Relaxed structures: Sc2ZrNiAu2Al3

The outermost plane of Au on both faces of a (010) film of Sc2ZrNiAu2Al3 was replaced by Cu, Ag or Hg. The film has 18 atoms in its cell. They relaxed, at the in-plane lattice that an earlier step gave it.

A (010) film of Sc2ZrNiAu2Al3, about 12 Å thick ({10-10} on the underlying hexagonal axes), relaxed in PBEsol:
18
Lattice="3.4955 0 0 0 7.1097 0 0 0 24.122" pbc="T T F"
Sc 0 3.593 6.588
Au 1.748 1.412 6.915
Al 1.748 5.811 7.455
Zr 0 0.621 8.895
Al 1.748 3.238 8.974
Ni 0 4.956 9.005
Al 1.748 5.838 10.485
Au 1.748 1.411 11.019
Sc 0 3.562 11.422
Sc 0 0.007 12.7
Au 1.748 4.966 13.103
Al 1.748 2.284 13.637
Ni 0 1.401 15.117
Al 1.748 6.793 15.149
Zr 0 4.175 15.227
Al 1.748 2.256 16.667
Au 1.748 4.967 17.207
Sc 0 0.039 17.534

A (010) film of Sc2ZrNiAu2Al3, about 12 Å thick ({10-10} on the underlying hexagonal axes), relaxed in r2SCAN:
18
Lattice="3.4955 0 0 0 7.1097 0 0 0 24.122" pbc="T T F"
Sc 0 3.602 6.509
Au 1.748 1.409 6.85
Al 1.748 5.799 7.41
Zr 0 0.626 8.855
Al 1.748 3.256 8.937
Ni 0 4.959 8.974
Al 1.748 5.829 10.457
Au 1.748 1.406 11.002
Sc 0 3.557 11.417
Sc 0 0.002 12.705
Au 1.748 4.961 13.12
Al 1.748 2.274 13.665
Ni 0 1.404 15.148
Al 1.748 6.811 15.185
Zr 0 4.181 15.267
Al 1.748 2.244 16.712
Au 1.748 4.964 17.272
Sc 0 0.048 17.613

A (010) film of Sc2ZrNiAu2Al3, about 12 Å thick ({10-10} on the underlying hexagonal axes), with Cu for the outermost Au, relaxed in PBEsol:
18
Lattice="3.4955 0 0 0 7.1097 0 0 0 23.947" pbc="T T F"
Sc 0 3.555 6.594
Cu 1.748 1.395 6.966
Al 1.748 5.84 7.412
Zr 0 0.664 8.784
Al 1.748 3.202 8.896
Ni 0 4.942 8.924
Al 1.748 5.857 10.386
Au 1.748 1.418 10.949
Sc 0 3.57 11.335
Sc 0 0.015 12.612
Au 1.748 4.973 12.998
Al 1.748 2.302 13.561
Ni 0 1.387 15.023
Al 1.748 6.757 15.051
Zr 0 4.218 15.163
Al 1.748 2.285 16.535
Cu 1.748 4.95 16.981
Sc 0 0 17.353

A (010) film of Sc2ZrNiAu2Al3, about 12 Å thick ({10-10} on the underlying hexagonal axes), with Cu for the outermost Au, relaxed in r2SCAN:
18
Lattice="3.4955 0 0 0 7.1097 0 0 0 23.947" pbc="T T F"
Sc 0 3.562 6.507
Cu 1.748 1.389 6.896
Al 1.748 5.823 7.364
Zr 0 0.673 8.734
Al 1.748 3.218 8.852
Ni 0 4.945 8.896
Al 1.748 5.85 10.36
Au 1.748 1.416 10.93
Sc 0 3.567 11.333
Sc 0 0.012 12.614
Au 1.748 4.97 13.017
Al 1.748 2.295 13.587
Ni 0 1.391 15.051
Al 1.748 6.773 15.095
Zr 0 4.228 15.213
Al 1.748 2.268 16.583
Cu 1.748 4.944 17.051
Sc 0 0.007 17.44

A (010) film of Sc2ZrNiAu2Al3, about 12 Å thick ({10-10} on the underlying hexagonal axes), with Ag for the outermost Au, relaxed in PBEsol:
18
Lattice="3.4955 0 0 0 7.1097 0 0 0 23.947" pbc="T T F"
Sc 0 3.677 6.526
Ag 1.748 1.365 6.699
Al 1.748 5.807 7.435
Zr 0 0.631 8.802
Al 1.748 3.205 8.867
Ni 0 4.933 8.955
Al 1.748 5.848 10.402
Au 1.748 1.414 10.931
Sc 0 3.562 11.337
Sc 0 0.007 12.61
Au 1.748 4.969 13.016
Al 1.748 2.293 13.545
Ni 0 1.378 14.992
Zr 0 4.186 15.145
Al 1.748 6.76 15.081
Al 1.748 2.252 16.512
Ag 1.748 4.92 17.248
Sc 0 0.122 17.421

A (010) film of Sc2ZrNiAu2Al3, about 12 Å thick ({10-10} on the underlying hexagonal axes), with Ag for the outermost Au, relaxed in r2SCAN:
18
Lattice="3.4955 0 0 0 7.1097 0 0 0 23.947" pbc="T T F"
Sc 0 3.682 6.446
Ag 1.748 1.348 6.6
Al 1.748 5.787 7.401
Zr 0 0.644 8.751
Al 1.748 3.224 8.832
Ni 0 4.934 8.929
Al 1.748 5.845 10.374
Au 1.748 1.415 10.911
Sc 0 3.563 11.337
Sc 0 0.008 12.61
Au 1.748 4.97 13.036
Al 1.748 2.291 13.573
Ni 0 1.379 15.018
Al 1.748 6.779 15.115
Zr 0 4.199 15.196
Al 1.748 2.232 16.546
Ag 1.748 4.903 17.347
Sc 0 0.127 17.501

A (010) film of Sc2ZrNiAu2Al3, about 12 Å thick ({10-10} on the underlying hexagonal axes), with Hg for the outermost Au, relaxed in PBEsol:
18
Lattice="3.4955 0 0 0 7.1097 0 0 0 23.947" pbc="T T F"
Hg 1.748 1.334 6.511
Sc 0 3.686 6.484
Al 1.748 5.765 7.447
Zr 0 0.621 8.786
Al 1.748 3.229 8.9
Ni 0 4.956 8.951
Al 1.748 5.857 10.405
Au 1.748 1.425 10.92
Sc 0 3.571 11.353
Sc 0 0.016 12.594
Au 1.748 4.98 13.027
Al 1.748 2.302 13.542
Ni 0 1.401 14.996
Al 1.748 6.784 15.047
Zr 0 4.175 15.161
Al 1.748 2.21 16.5
Hg 1.748 4.889 17.436
Sc 0 0.131 17.463

A (010) film of Sc2ZrNiAu2Al3, about 12 Å thick ({10-10} on the underlying hexagonal axes), with Hg for the outermost Au, relaxed in r2SCAN:
18
Lattice="3.4955 0 0 0 7.1097 0 0 0 23.947" pbc="T T F"
Hg 1.748 1.315 6.408
Sc 0 3.678 6.416
Al 1.748 5.749 7.408
Zr 0 0.635 8.73
Al 1.748 3.245 8.874
Ni 0 4.964 8.924
Al 1.748 5.856 10.376
Au 1.748 1.427 10.903
Sc 0 3.574 11.353
Sc 0 0.019 12.594
Au 1.748 4.982 13.044
Al 1.748 2.301 13.571
Ni 0 1.41 15.023
Al 1.748 6.799 15.073
Zr 0 4.19 15.217
Al 1.748 2.194 16.539
Sc 0 0.123 17.531
Hg 1.748 4.87 17.539
